Crystal record: WMo2AlC2 (P63/mmc)

This crystal was derived from TiMo2AlC2 (P63/mmc) by replacing Ti by W.

Structure relaxed by r2SCAN in our DFT code. Also run on that structure: the hybrid HSE06 (our DFT code). Relaxed separately: PBEsol (our DFT code) and the machine-learned potential SevenNet-0.

Computing times, on virtual CPUs of a shared AMD EPYC server
Method | k-points | One run
r2SCAN (our DFT code) | 13×13×2 | 55 s on 1 CPU
PBEsol (our DFT code) | 13×13×2 | 27 s on 1 CPU
LAK (VASP) | 13×13×2 | not given
r2SCAN-L (VASP) | 13×13×2 | not given
HSE06 (our DFT code) | 12×12×2 | 48 s on 6 CPUs
SevenNet-0 | n/a | under 1 s on 1 CPU
One run is the wall time to compute the 12-atom cell from scratch, at fixed geometry with those k-points, plus any analysis of its bands, orbitals and charges, which differs between methods.

The formation energy's elemental references include diamond-cubic C. HSE06 tends to make a metal's bands too wide and its moments too large, so a GGA is often nearer to measurement. The density of states is a broadened average over interpolated bands, and can be 20% or more from the value at the Fermi level itself.

Hexagonal, P63/mmc (No. 194), with a = 3.056 Å, c = 18.478 Å
C 4f (2/3, 1/3, 0.0692)
Al 2b (0, 0, 1/4)
W 2a (0, 0, 0)
Mo 4f (1/3, 2/3, 0.1307)

Property | Method and value
Formation energy (eV/atom) | r2SCAN gives −0.031, PBEsol gives −0.067, SevenNet-0 gives −0.135
Volume per atom (Å³) | r2SCAN gives 12.45, PBEsol gives 12.28, SevenNet-0 gives 12.34
Bulk modulus (GPa) | PBEsol gives 239, SevenNet-0 gives 163
Density of states within 0.4 eV of E_F (states/eV per atom) | r2SCAN gives 0.64, HSE06 gives 0.56, PBEsol gives 0.65
Shear modulus (GPa) | PBEsol gives 114, SevenNet-0 gives 42
Debye temperature from elasticity (K) | PBEsol gives 497, SevenNet-0 gives 306
Highest phonon at Γ (cm⁻¹) | PBEsol gives 666, SevenNet-0 gives 586

It has no band gap in r2SCAN, and the states at the Fermi level are mainly Mo d. It has none in HSE06 either.

At 0 K, PBEsol finds an imaginary vibration in a supercell of 600 atoms, which may only come from too few k-points.